Relaxed structures: LaN

In LaN, a fraction x of the La atoms was replaced by Y. Every composition used one cell of 8 atoms with 4 of these sites, and the atoms and the lattice relaxed.

La3YN4 (Pm-3m), unstable to distortion according to a learned potential, relaxed in PBE (VASP):
{"group": "Pm-3m", "cell": {"a": 5.218}, "sites": [["La", "3c", 0, 0.5, 0.5], ["N", "1b", 0.5, 0.5, 0.5], ["N", "3d", 0, 0, 0.5], ["Y", "1a", 0, 0, 0]]}

LaYN2 (P4/mmm), relaxed in PBE (VASP):
{"group": "P4/mmm", "cell": {"a": 3.622, "c": 5.124}, "sites": [["La", "1d", 0.5, 0.5, 0.5], ["N", "1b", 0, 0, 0.5], ["N", "1c", 0.5, 0.5, 0], ["Y", "1a", 0, 0, 0]]}

LaY3N4 (Pm-3m), relaxed in PBE (VASP):
{"group": "Pm-3m", "cell": {"a": 5.018}, "sites": [["La", "1b", 0.5, 0.5, 0.5], ["N", "1a", 0, 0, 0], ["N", "3c", 0, 0.5, 0.5], ["Y", "3d", 0, 0, 0.5]]}
